Relaxed structures: Hf4TiS10

One point defect at a time was put into Hf4TiS10: S vacancy (site 2 of 5); H interstitial. The perfect cell has 30 atoms. Its lattice was held, and the atoms relaxed.

Hf4TiS10 (P-1), relaxed in PBE+D3(BJ) (GPAW):
{"group": "P-1", "cell": {"a": 3.567, "b": 5.716, "c": 15.52, "alpha": 90.05, "beta": 96.6, "gamma": 90.0}, "sites": [["Hf", "2i", 0.1991, 0.001, 0.3985], ["Hf", "2i", 0.4023, 0.9998, 0.8047], ["S", "2i", 0.0635, 0.2539, 0.1266], ["S", "2i", 0.1317, 0.7443, 0.2634], ["S", "2i", 0.2671, 0.2555, 0.5338], ["S", "2i", 0.3345, 0.7429, 0.6694], ["S", "2i", 0.47, 0.2465, 0.9397], ["Ti", "1a", 0, 0, 0]]}

A neutral S vacancy (site 2 of 5) in Hf4TiS10 (P-1), 30-atom cell, spin-polarized, relaxed in PBE+D3(BJ) (GPAW):
29
Lattice="-0.0025 3.5668 5.7161 0.0025 3.5668 -5.7161 -15.4173 -1.7834 0.0063" pbc="T T T"
S -13.418 1.82 -4.237
S -4.081 3.565 -4.197
S -8.121 3.563 -1.633
S -14.634 0.003 -1.474
S -8.223 -0.008 -1.478
S -11.331 1.715 -1.369
S -5.09 1.797 -1.448
S -14.494 3.571 -1.384
S -1.98 3.574 -1.427
S -5.081 5.332 -1.447
Hf -9.135 1.913 -0.193
Hf -9.134 5.206 -0.183
Hf -12.724 0.006 -0.131
Hf -6.068 -0.002 0.011
Hf -12.469 3.576 0.035
Hf -2.981 5.358 0.047
Hf -2.958 1.777 0.057
Hf -5.991 3.562 0.074
Ti -0.091 3.627 0.056
Ti -0.088 7.084 0.055
S -7.253 1.764 1.428
S -10.221 3.554 1.364
S -7.254 5.363 1.432
S -13.423 1.759 1.479
S -0.95 1.782 1.479
S -0.953 5.349 1.514
S -4.06 3.564 1.562
S -11.326 1.867 4.349
S -1.991 3.563 4.279

A neutral H interstitial in Hf4TiS10 (P-1), 30-atom cell, spin-polarized, relaxed in PBE+D3(BJ) (GPAW):
31
Lattice="-0.0025 3.5668 5.7161 0.0025 3.5668 -5.7161 -15.4173 -1.7834 0.0063" pbc="T T T"
S -13.441 1.787 -4.263
S -4.021 3.585 -4.263
H -14.236 3.559 -2.657
S -8.187 0.012 -1.473
S -5.07 1.794 -1.503
S -8.187 3.577 -1.468
S -1.918 3.578 -1.477
S -5.054 5.362 -1.481
S -14.437 0.015 -1.406
S -11.32 1.813 -1.43
S -14.426 3.574 -1.306
Hf -12.358 0.012 0.027
Hf -6.08 0.002 -0.014
Ti -0.034 0.126 0.009
Hf -9.198 1.783 0.003
Hf -3.017 1.798 -0.045
Ti -0.029 3.463 0.007
Hf -6.092 3.588 -0.018
Hf -9.208 5.372 -0.003
Hf -2.945 5.36 0.006
Hf -12.255 3.574 0.118
S -0.886 5.359 1.38
S -10.262 0.009 1.475
S -13.44 1.797 1.461
S -7.133 1.792 1.453
S -0.966 1.794 1.456
S -10.209 3.579 1.515
S -4.024 3.57 1.453
S -7.133 5.362 1.458
S -1.918 3.581 4.24
S -11.322 1.774 4.286
